Relaxed structures: ScCoFeSi2

In ScCoFeSi2, one Fe atom in 5 was replaced by Mn or Os. All runs used one cell of 25 atoms, in which the atoms and the lattice relaxed.

ScCoFeSi2 (I-4m2), relaxed in r2SCAN:
{"group": "I-4m2", "cell": {"a": 3.812, "c": 9.328}, "sites": [["Co", "2c", 0, 0.5, 0.25], ["Fe", "2d", 0, 0.5, 0.75], ["Sc", "2a", 0, 0, 0], ["Si", "4e", 0, 0, 0.3715]]}

ScCoFeSi2 (I-4m2), relaxed in PBEsol:
{"group": "I-4m2", "cell": {"a": 3.788, "c": 9.336}, "sites": [["Co", "2c", 0, 0.5, 0.25], ["Fe", "2d", 0, 0.5, 0.75], ["Sc", "2a", 0, 0, 0], ["Si", "4e", 0, 0, 0.3726]]}

ScCoFeSi2 (I-4m2), relaxed in r2SCAN+rVV10:
{"group": "I-4m2", "cell": {"a": 3.803, "c": 9.308}, "sites": [["Co", "2c", 0, 0.5, 0.25], ["Fe", "2d", 0, 0.5, 0.75], ["Sc", "2a", 0, 0, 0], ["Si", "4e", 0, 0, 0.3717]]}

Mn substituting for Fe in ScCoFeSi2 (I-4m2), 1 in 5, spin-polarized, relaxed in r2SCAN:
{"group": "I-4", "cell": {"a": 8.506, "c": 9.472}, "sites": [["Co", "2a", 0, 0, 0], ["Co", "8g", 0.0967, 0.294, 0.4974], ["Fe", "8g", 0.1002, 0.3017, 0.0007], ["Mn", "2b", 0, 0, 0.5], ["Sc", "2d", 0, 0.5, 0.75], ["Sc", "8g", 0.0987, 0.7999, 0.2433], ["Si", "4f", 0, 0.5, 0.1223], ["Si", "8g", 0.1017, 0.797, 0.8828], ["Si", "8g", 0.1033, 0.7916, 0.6314]]}

Mn substituting for Fe in ScCoFeSi2 (I-4m2), 1 in 5, spin-polarized, relaxed in PBEsol:
{"group": "I-4", "cell": {"a": 8.449, "c": 9.435}, "sites": [["Co", "2a", 0, 0, 0], ["Co", "8g", 0.0973, 0.2954, 0.4979], ["Fe", "8g", 0.1009, 0.3016, 0.0004], ["Mn", "2b", 0, 0, 0.5], ["Sc", "2d", 0, 0.5, 0.75], ["Sc", "8g", 0.0992, 0.8004, 0.2453], ["Si", "4f", 0, 0.5, 0.1232], ["Si", "8g", 0.101, 0.7974, 0.8809], ["Si", "8g", 0.1015, 0.7956, 0.6298]]}

Mn substituting for Fe in ScCoFeSi2 (I-4m2), 1 in 5, spin-polarized, relaxed in r2SCAN+rVV10:
{"group": "I-4", "cell": {"a": 8.486, "c": 9.454}, "sites": [["Co", "2a", 0, 0, 0], ["Co", "8g", 0.0967, 0.294, 0.4974], ["Fe", "8g", 0.1002, 0.3017, 0.0007], ["Mn", "2b", 0, 0, 0.5], ["Sc", "2d", 0, 0.5, 0.75], ["Sc", "8g", 0.0987, 0.7999, 0.2434], ["Si", "4f", 0, 0.5, 0.1225], ["Si", "8g", 0.1017, 0.797, 0.8826], ["Si", "8g", 0.1033, 0.7917, 0.6316]]}

Os substituting for Fe in ScCoFeSi2 (I-4m2), 1 in 5, relaxed in r2SCAN:
{"group": "I-4", "cell": {"a": 8.584, "c": 9.362}, "sites": [["Co", "2a", 0, 0, 0], ["Co", "8g", 0.1007, 0.3017, 0.4991], ["Fe", "8g", 0.0982, 0.2993, 0.0018], ["Os", "2b", 0, 0, 0.5], ["Sc", "2d", 0, 0.5, 0.75], ["Sc", "8g", 0.1, 0.7985, 0.2484], ["Si", "4f", 0, 0.5, 0.1216], ["Si", "8g", 0.0999, 0.7998, 0.8797], ["Si", "8g", 0.1036, 0.7914, 0.6243]]}

Os substituting for Fe in ScCoFeSi2 (I-4m2), 1 in 5, relaxed in PBEsol:
{"group": "I-4", "cell": {"a": 8.532, "c": 9.366}, "sites": [["Co", "2a", 0, 0, 0], ["Co", "8g", 0.1007, 0.3016, 0.4991], ["Fe", "8g", 0.0982, 0.2991, 0.0022], ["Os", "2b", 0, 0, 0.5], ["Sc", "2d", 0, 0.5, 0.75], ["Sc", "8g", 0.0997, 0.799, 0.249], ["Si", "4f", 0, 0.5, 0.1227], ["Si", "8g", 0.0997, 0.7997, 0.8787], ["Si", "8g", 0.1038, 0.7909, 0.6253]]}

Os substituting for Fe in ScCoFeSi2 (I-4m2), 1 in 5, relaxed in r2SCAN+rVV10:
{"group": "I-4", "cell": {"a": 8.565, "c": 9.341}, "sites": [["Co", "2a", 0, 0, 0], ["Co", "8g", 0.1007, 0.3017, 0.4991], ["Fe", "8g", 0.0982, 0.2993, 0.0018], ["Os", "2b", 0, 0, 0.5], ["Sc", "2d", 0, 0.5, 0.75], ["Sc", "8g", 0.0999, 0.7986, 0.2485], ["Si", "4f", 0, 0.5, 0.1219], ["Si", "8g", 0.0999, 0.7998, 0.8795], ["Si", "8g", 0.1036, 0.7913, 0.6245]]}
